Relaxed structures: ZrGeO4

A uniaxial stress strained ZrGeO4 along [100]. Positive strain is tensile. Indices refer to the conventional cell of the ordered crystal (Cmmm). The atoms and the rest of the lattice relaxed, so that the only stress is the imposed one.

ZrGeO4 (Cmmm), -0.75% uniaxial strain along [100], relaxed in r2SCAN (VASP):
{"group": "Cmmm", "cell": {"a": 6.479, "b": 6.679, "c": 3.078}, "sites": [["Ge", "2c", 0, 0.5, 0.5], ["O", "4h", 0.2118, 0, 0.5], ["O", "4i", 0, 0.317, 0], ["Zr", "2a", 0, 0, 0]]}

ZrGeO4 (Cmmm), -0.75% uniaxial strain along [100], relaxed in PBEsol (Quantum ESPRESSO):
{"group": "Cmmm", "cell": {"a": 6.491, "b": 6.676, "c": 3.07}, "sites": [["Ge", "2c", 0, 0.5, 0.5], ["O", "4h", 0.2104, 0, 0.5], ["O", "4i", 0, 0.3162, 0], ["Zr", "2a", 0, 0, 0]]}

ZrGeO4 (Cmmm), -1.5% uniaxial strain along [100], relaxed in r2SCAN (VASP):
{"group": "Cmmm", "cell": {"a": 6.431, "b": 6.676, "c": 3.091}, "sites": [["Ge", "2c", 0, 0.5, 0.5], ["O", "4h", 0.2116, 0, 0.5], ["O", "4i", 0, 0.3169, 0], ["Zr", "2a", 0, 0, 0]]}

ZrGeO4 (Cmmm), -1.5% uniaxial strain along [100], relaxed in PBEsol (Quantum ESPRESSO):
{"group": "Cmmm", "cell": {"a": 6.441, "b": 6.673, "c": 3.082}, "sites": [["Ge", "2c", 0, 0.5, 0.5], ["O", "4h", 0.2103, 0, 0.5], ["O", "4i", 0, 0.3161, 0], ["Zr", "2a", 0, 0, 0]]}

ZrGeO4 (Cmmm), -2.25% uniaxial strain along [100], relaxed in r2SCAN (VASP):
{"group": "Cmmm", "cell": {"a": 6.382, "b": 6.673, "c": 3.104}, "sites": [["Ge", "2c", 0, 0.5, 0.5], ["O", "4h", 0.2114, 0, 0.5], ["O", "4i", 0, 0.3167, 0], ["Zr", "2a", 0, 0, 0]]}

ZrGeO4 (Cmmm), -2.25% uniaxial strain along [100], relaxed in PBEsol (Quantum ESPRESSO):
{"group": "Cmmm", "cell": {"a": 6.392, "b": 6.669, "c": 3.095}, "sites": [["Ge", "2c", 0, 0.5, 0.5], ["O", "4h", 0.2101, 0, 0.5], ["O", "4i", 0, 0.316, 0], ["Zr", "2a", 0, 0, 0]]}

ZrGeO4 (Cmmm), -2.25% uniaxial strain along [100], other dimensions held, relaxed in r2SCAN (VASP):
{"group": "Cmmm", "cell": {"a": 6.382, "b": 6.682, "c": 3.066}, "sites": [["Ge", "2c", 0, 0.5, 0.5], ["O", "4h", 0.212, 0, 0.5], ["O", "4i", 0, 0.3166, 0], ["Zr", "2a", 0, 0, 0]]}

ZrGeO4 (Cmmm), -2.25% uniaxial strain along [100], other dimensions held, relaxed in PBEsol (Quantum ESPRESSO):
{"group": "Cmmm", "cell": {"a": 6.392, "b": 6.679, "c": 3.058}, "sites": [["Ge", "2c", 0, 0.5, 0.5], ["O", "4h", 0.2108, 0, 0.5], ["O", "4i", 0, 0.3158, 0], ["Zr", "2a", 0, 0, 0]]}
